Crystal record: La3Fe2N6 (I4/mmm)

This crystal was built from La3V2N6 (I4/mmm) by replacing V by Fe.

VASP relaxed the cell in r2SCAN, with PBE PAW potentials (N, Fe, La), a 520 eV cutoff, Gaussian smearing of 0.1 eV. A copy was also relaxed with PBEsol (VASP) and the machine-learned potential PET-OMat-S.

Computing times, on virtual CPUs of a shared Intel Xeon server
Method | k-points | One run
r2SCAN (VASP) | 8×8×8 | not given
PBEsol (VASP) | 8×8×8 | not given
PET-OMat-S | n/a | under 1 s on 1 CPU
PBEsol+DMFT (w2dynamics) | 10×10×10 | 9.8 min on 8 CPUs
One run is the wall time to compute the 11-atom cell from scratch, at fixed geometry with those k-points, plus any analysis of its bands, orbitals and charges, which differs between methods. DMFT's k-points and times are for primitive cells, which can have fewer atoms, and one run covers its bands and all the iterations of its loop.

r2SCAN tends to overstate a metal's moments. The density of states is a broadened average over interpolated bands, and can be 20% or more from the value at the Fermi level itself. The spins were started parallel, and another order may lie lower.

The crystal is tetragonal (I4/mmm). Its primitive cell in fractional coordinates:
a, b, c = 3.868, 3.868, 10.331 Å; α, β, γ = 100.79°, 79.21°, 90°
N 0.3053 0.6947 0.3895
N 0.6947 0.3053 0.6105
N 0.5878 0.9122 0.8243
N 0.4122 0.0878 0.1757
N 0.0878 0.4122 0.8243
N 0.9122 0.5878 0.1757
Fe 0.3965 0.6035 0.2069
Fe 0.6035 0.3965 0.7931
La 0 0 0
La 0.1782 0.8218 0.6436
La 0.8218 0.1782 0.3564

At 0 K, PET-OMat-S finds no imaginary vibration in a supercell of 44 atoms.

Property | r2SCAN | PBEsol | PET-OMat-S
Formation energy (eV/atom) | −0.958 | −0.915 | −0.829
Spin moment per atom (μB) | 0.60 | 0.45 | n/a
Volume per atom (Å³) | 13.55 | 12.95 | 13.47
Bulk modulus (GPa) | n/a | n/a | 142
Density of states within 0.4 eV of E_F (states/eV per atom) | 0.35 | 0.52 | n/a

It has no band gap in r2SCAN, and the states at the Fermi level are mainly Fe d and N p. Dynamical mean-field theory (PBEsol+DMFT in w2dynamics; U = 7.2 eV and J = 0.82 eV on Fe d; a static U of 6 eV on N p; no 4f states) describes the paramagnet at 600 K. Such results depend on U and J, and some true Mott insulators stay metals. The paramagnet is a bad metal, in which d electrons of Fe scatter too strongly to form quasiparticles, so it has no mass enhancement. It has unscreened d moments of up to 2.7 μB.